Computed properties of Ca2ZnAs2 (Cmc21)

Ca2ZnAs2 was modelled from Ca2CdAs2 (Cmc21) by replacing Cd by Zn.

How was it computed?
r2SCAN: meta-GGA DFT, gave the structure
HSE06: hybrid DFT, at the r2SCAN geometry
PBEsol: plane-wave DFT, relaxed for itself
SevenNet-0: machine-learned potential, relaxed for itself

Computing times, on virtual CPUs of a shared AMD EPYC server
Method | k-points | One run
r2SCAN | 6×4×6 | 1.9 min on 1 CPU
PBEsol | 6×4×6 | 65 s on 1 CPU
r2SCAN+D3(BJ) | 6×4×6 | 1.7 min on 1 CPU
HSE06 | 4×2×4 | 57 s on 2 CPUs
DD-r2SCANH | 4×2×4 | 1.7 min on 2 CPUs
SevenNet-0 | n/a | under 1 s on 1 CPU
One run is the wall time to compute the 10-atom cell from scratch, at fixed geometry with those k-points, plus any analysis of its bands, orbitals and charges, which differs between methods. One run of DD-r2SCANH leaves out the run for its permittivity.

Where are the atoms?
{"space_group": "Cmc21 (No. 36)", "abc_angstrom": [4.189, 15.887, 7.128], "angles": [90, 90, 90], "sites": [["Ca", "4a", 0, 0.0303, 0.9924], ["Ca", "4a", 0, 0.2037, 0.6593], ["As", "4a", 0, 0.1706, 0.2498], ["As", "4a", 0, 0.436, 0.2011], ["Zn", "4a", 0, 0.5937, 0.3381]]}

What does the calculation predict?
Property | Method and value
Band gap (eV) | r2SCAN gives 1.24, HSE06 gives 1.58, PBEsol gives 0.78
Formation energy (eV/atom) | r2SCAN gives −1.166, PBEsol gives −0.990, SevenNet-0 gives −0.990
Volume per atom (Å³) | r2SCAN gives 23.72, PBEsol gives 23.01, SevenNet-0 gives 24.18
Mean static permittivity | r2SCAN gives 16.5
Bulk modulus (GPa) | PBEsol gives 51, SevenNet-0 gives 44
Harmonic-mean electron mass (m_e) | r2SCAN gives 0.333, PBEsol gives 0.310
Harmonic-mean hole mass (m_e) | r2SCAN gives 0.31, PBEsol gives 0.26

In r2SCAN the gap is indirect; the valence edge is mainly As p; the conduction edge is mainly Ca d and Zn s.

What is known of its stability?
At 0 K, r2SCAN finds no imaginary vibration at the zone centre.